Crystal record: LiTaNb2O8 (P-1)

LiTaNb2O8 was modelled from LiNb3O8 (P21/c) by replacing 33.3% of the Nb by Ta in an ordered pattern.

We optimised the atoms and lattice with plane-wave r2SCAN in our DFT code, keeping the symmetry. We then ran the hybrid HSE06 (Quantum ESPRESSO) on the result.

Computing times, on virtual CPUs of a shared Intel Xeon server
Method | k-points | One run
r2SCAN (our DFT code) | 3×4×2 | 1.7 min on 4 CPUs
r2SCAN+rVV10 (our DFT code) | 3×4×2 | 1.8 min on 2 CPUs
HSE06 (Quantum ESPRESSO) | 2×2×1 | not given
DD-RSH-CAM (VASP) | 2×2×1 | not given
One run is the wall time to compute the 48-atom cell from scratch, at fixed geometry with those k-points, plus any analysis of its bands, orbitals and charges, which differs between methods. One run of DD-RSH-CAM (VASP) leaves out the run for its permittivity.

A static permittivity above about 25 can be sensitive to the pseudopotential for Ta. Programs then differ by 10 to 40%, and two that agree can share an error.

data_LiTaNb2O8
_symmetry_space_group_name_H-M 'P-1'
_symmetry_Int_Tables_number 2
_cell_length_a 5.03
_cell_length_b 7.509
_cell_length_c 14.851
_cell_angle_alpha 101.35
_cell_angle_beta 90.07
_cell_angle_gamma 90.02
loop_
_atom_site_label
_atom_site_fract_x
_atom_site_fract_y
_atom_site_fract_z
Li1 0.7565 0.3423 0.0787
Li2 0.2588 0.162 0.4211
O1 0.577 0.0613 0.1008
O2 0.0766 0.4392 0.3993
O3 0.4352 0.6963 0.0488
O4 0.0686 0.1964 0.5486
O5 0.0832 0.933 0.1551
O6 0.5787 0.566 0.3453
O7 0.9322 0.3011 0.2183
O8 0.4325 0.197 0.2825
O9 0.9046 0.0816 0.3455
O10 0.4007 0.418 0.1548
O11 0.0877 0.699 0.285
O12 0.4128 0.1995 0.784
O13 0.6058 0.3132 0.4609
O14 0.1039 0.1858 0.0395
O15 0.563 0.098 0.5985
O16 0.0615 0.4015 0.9013
Nb1 0.2588 0.6467 0.164
Nb2 0.2407 0.144 0.6634
Nb3 0.2463 0.1704 0.924
Ta1 0.2533 0.6731 0.4229
Ta2 0.2601 0.1639 0.1679
Nb4 0.7604 0.3386 0.3332

Property | Method and value
Band gap (eV) | r2SCAN gives 3.75, HSE06 gives 4.81
Formation energy (eV/atom) | r2SCAN gives −2.924
Volume per atom (Å³) | r2SCAN gives 11.46
Mean static permittivity | r2SCAN gives 32.1

In r2SCAN the gap is indirect; the valence edge is mainly O p; the conduction edge is mainly Nb d and Ta d.

At 0 K, r2SCAN finds no imaginary vibration at the zone centre.